Relaxed structures: BaNaAgSnSe4

In BaNaAgSnSe4 at 2 GPa, every Ba atom was replaced by Zn, Cd or Pb. Each began in the structure of BaNaAgSnSe4, and the atoms and the lattice relaxed at 2 GPa within its symmetry.

ZnNaAgSnSe4 (C2), at 2 GPa, relaxed in PBE:
{"group": "C2", "cell": {"a": 10.709, "b": 6.561, "c": 7.389, "beta": 130.21}, "sites": [["Ag", "2b", 0, 0.7415, 0.5], ["Na", "2b", 0, 0.2298, 0.5], ["Se", "4c", 0.158, 0.7625, 0.3464], ["Se", "4c", 0.179, 0.2468, 0], ["Sn", "2a", 0, 0.5037, 0], ["Zn", "2a", 0, 0.0063, 0]]}

CdNaAgSnSe4 (C2), at 2 GPa, relaxed in PBE:
{"group": "C2", "cell": {"a": 10.911, "b": 6.894, "c": 7.696, "beta": 134.42}, "sites": [["Ag", "2b", 0, 0.7492, 0.5], ["Cd", "2a", 0, 0.9999, 0], ["Na", "2b", 0, 0.2526, 0.5], ["Se", "4c", 0.1711, 0.7339, 0.3635], ["Se", "4c", 0.1908, 0.2655, 0.0171], ["Sn", "2a", 0, 0.4996, 0]]}

PbNaAgSnSe4 (C2), at 2 GPa, relaxed in PBE:
{"group": "C2", "cell": {"a": 10.624, "b": 7.56, "c": 7.534, "beta": 134.7}, "sites": [["Ag", "2b", 0, 0.7511, 0.5], ["Na", "2b", 0, 0.2634, 0.5], ["Pb", "2a", 0, 0.9977, 0], ["Se", "4c", 0.1877, 0.6916, 0.3924], ["Se", "4c", 0.2051, 0.303, 0.0176], ["Sn", "2a", 0, 0.4986, 0]]}
